Relaxed structures: Lu

Films of Lu with (11-20) faces were cut to different thicknesses. Each has the bulk's composition, and bare surfaces. The in-plane lattice was held at the bulk's, and all atoms relaxed.

Lu (P63/mmc), relaxed in r2SCAN (VASP):
{"group": "P6_3/mmc", "cell": {"a": 3.512, "c": 5.463}, "sites": [["Lu", "2c", "1/3", "2/3", 0.25]]}

The (11-20) surface of Lu (P63/mmc), 5.2 Å film, relaxed in r2SCAN (VASP):
6
Lattice="5.4636 0 0 0 6.0814 0 0 0 16.4503" pbc="T T F"
Lu 4.098 1.175 6.552
Lu 1.366 4.906 6.552
Lu 1.366 1.865 8.225
Lu 4.098 4.216 8.225
Lu 4.098 1.175 9.899
Lu 1.366 4.906 9.899

The (11-20) surface of Lu (P63/mmc), 5.2 Å film, relaxed in PBEsol (VASP):
6
Lattice="5.3467 0 0 0 5.9722 0 0 0 16.4503" pbc="T T F"
Lu 4.01 1.131 6.579
Lu 1.337 4.841 6.579
Lu 1.337 1.858 8.225
Lu 4.01 4.114 8.225
Lu 4.01 1.131 9.871
Lu 1.337 4.841 9.871

The (11-20) surface of Lu (P63/mmc), 6.9 Å film, relaxed in r2SCAN (VASP):
8
Lattice="5.4636 0 0 0 6.0814 0 0 0 18.1754" pbc="T T F"
Lu 4.098 1.13 6.505
Lu 1.366 4.952 6.505
Lu 1.366 1.928 8.279
Lu 4.098 4.153 8.279
Lu 4.098 1.113 9.897
Lu 1.366 4.969 9.897
Lu 1.366 1.911 11.671
Lu 4.098 4.17 11.671

The (11-20) surface of Lu (P63/mmc), 6.9 Å film, relaxed in PBEsol (VASP):
8
Lattice="5.3467 0 0 0 5.9722 0 0 0 18.1754" pbc="T T F"
Lu 4.01 1.121 6.564
Lu 1.337 4.851 6.564
Lu 1.337 1.922 8.301
Lu 4.01 4.05 8.301
Lu 4.01 1.064 9.875
Lu 1.337 4.908 9.875
Lu 1.337 1.865 11.611
Lu 4.01 4.108 11.611

The (11-20) surface of Lu (P63/mmc), 8.6 Å film, relaxed in r2SCAN (VASP):
10
Lattice="5.4636 0 0 0 6.0814 0 0 0 19.9006" pbc="T T F"
Lu 4.098 1.092 6.526
Lu 1.366 4.99 6.526
Lu 1.366 1.949 8.225
Lu 4.098 4.133 8.225
Lu 4.098 1.082 9.95
Lu 1.366 4.999 9.95
Lu 1.366 1.949 11.676
Lu 4.098 4.133 11.676
Lu 4.098 1.092 13.374
Lu 1.366 4.99 13.374

The (11-20) surface of Lu (P63/mmc), 8.6 Å film, relaxed in PBEsol (VASP):
10
Lattice="5.3467 0 0 0 5.9722 0 0 0 19.9006" pbc="T T F"
Lu 4.01 1.081 6.591
Lu 1.337 4.891 6.591
Lu 1.337 1.937 8.271
Lu 4.01 4.035 8.271
Lu 4.01 1.029 9.95
Lu 1.337 4.943 9.95
Lu 1.337 1.937 11.629
Lu 4.01 4.035 11.629
Lu 4.01 1.081 13.31
Lu 1.337 4.891 13.31

The (11-20) surface of Lu (P63/mmc), 10.4 Å film, relaxed in r2SCAN (VASP):
12
Lattice="5.4636 0 0 0 6.0814 0 0 0 21.6257" pbc="T T F"
Lu 4.098 1.107 6.49
Lu 1.366 4.975 6.49
Lu 1.366 1.943 8.231
Lu 4.098 4.138 8.231
Lu 4.098 1.056 9.912
Lu 1.366 5.025 9.912
Lu 1.366 1.984 11.713
Lu 4.098 4.097 11.713
Lu 4.098 1.098 13.394
Lu 1.366 4.984 13.394
Lu 1.366 1.934 15.135
Lu 4.098 4.147 15.135

The (11-20) surface of Lu (P63/mmc), 10.4 Å film, relaxed in PBEsol (VASP):
12
Lattice="5.3467 0 0 0 5.9722 0 0 0 21.6257" pbc="T T F"
Lu 4.01 1.101 6.572
Lu 1.337 4.871 6.572
Lu 1.337 1.934 8.28
Lu 4.01 4.038 8.28
Lu 4.01 1.021 9.928
Lu 1.337 4.951 9.928
Lu 1.337 1.965 11.698
Lu 4.01 4.008 11.698
Lu 4.01 1.052 13.346
Lu 1.337 4.92 13.346
Lu 1.337 1.885 15.054
Lu 4.01 4.087 15.054
